Crystal record: Ba2WTeO8 (I-4)

Ba2WTeO8 was modelled from BaWO4 (I41/a) by replacing 50% of the W by Te in an ordered pattern.

Method
Structure relaxed by PBE in the program GPAW. Also run on that structure: the hybrid r2SCANh (VASP). Relaxed separately: the machine-learned potential MACE-MPA-0.

Computing times, on virtual CPUs of a shared server
Method | k-points | One run
PBE (GPAW) | 5×5×5 | 3.7 min on 6 CPUs
TPSS (VASP) | 5×5×5 | not given
r2SCANh (VASP) | 3×3×3 | not given
MACE-MPA-0 | n/a | under 1 s on 1 CPU
One run is the wall time to compute the 12-atom cell from scratch, at fixed geometry with those k-points, plus any analysis of its bands, orbitals and charges, which differs between methods.

Spin-orbit coupling is left out of the properties listed below, though the crystal holds Te and W.

Structure
The crystal is tetragonal (I-4). Its primitive cell in fractional coordinates:
a, b, c = 5.723, 5.723, 7.602 Å; α, β, γ = 112.11°, 67.89°, 90°
O 0.693 0.9532 0.1548
O 0.1522 0.2016 0.1548
O 0.5934 0.5429 0.3433
O 0.8004 0.5934 0.6567
O 0.9532 0.1522 0.8452
O 0.2016 0.693 0.8452
O 0.5429 0.0634 0.6567
O 0.0634 0.8004 0.3433
Ba 0.25 0.25 0.5
Ba 0.5 0.5 0
Te 0.75 0.75 0.5
W 0 0 0

Ba has 8 O at 2.78 to 2.83 Å; Te has 4 O at 1.84 Å; W has 4 O at 1.80 Å.

Properties
Property | Method and value
Band gap (eV) | PBE gives 3.10, r2SCANh gives 4.58
Formation energy (eV/atom) | PBE gives −2.204
Volume per atom (Å³) | PBE gives 17.56, MACE-MPA-0 gives 17.75
Bulk modulus (GPa) | MACE-MPA-0 gives 58
Harmonic-mean electron mass (m_e) | PBE gives 0.979

In PBE the gap is direct; the valence edge is mainly O p; the conduction edge is mainly O p and Te s.

Stability
At 0 K, MACE-MPA-0 finds no imaginary vibration in a supercell of 48 atoms.